Relaxed structures: WMo2S4Se2

In a sheet of WMo2S4Se2, a fraction x of the Se atoms was replaced by Te. Every composition used one cell of 9 atoms with 2 of these sites, and the atoms and the in-plane lattice relaxed.

A sheet of WMo2S4Se2, relaxed in PBEsol (GPAW):
9
Lattice="8.4092 0.0001 0 -0.6033 3.1276 0 0 0 16.4725" pbc="T T F"
Se 4.203 2.433 6.508
S 1.779 0.343 6.674
S 7.23 1.395 6.727
Mo 5.397 1.041 8.23
Mo 2.385 2.082 8.212
W 0.025 0.005 8.259
S 4.179 2.428 9.744
S 1.832 0.353 9.781
Se 7.198 1.388 9.97

A sheet of WMo2S4TeSe, relaxed in PBEsol (GPAW):
9
Lattice="8.4608 -0.0097 0 -0.6106 3.1657 0 0 0 16.5465" pbc="T T F"
Se 4.236 2.459 6.519
S 1.79 0.345 6.673
S 7.27 1.402 6.781
Mo 2.397 2.104 8.199
W 0.048 0.009 8.271
Mo 5.408 1.043 8.251
S 4.173 2.447 9.742
S 1.87 0.361 9.768
Te 7.233 1.395 10.209

A sheet of WMo2S4Te2, relaxed in PBEsol (GPAW):
9
Lattice="8.518 -0.0164 0 -0.6172 3.1998 0 0 0 16.6012" pbc="T T F"
Te 4.26 2.481 6.341
S 1.773 0.342 6.736
S 7.347 1.417 6.86
Mo 2.388 2.12 8.241
W 0.05 0.01 8.348
Mo 5.464 1.054 8.295
S 4.198 2.469 9.746
S 1.891 0.365 9.82
Te 7.277 1.404 10.272
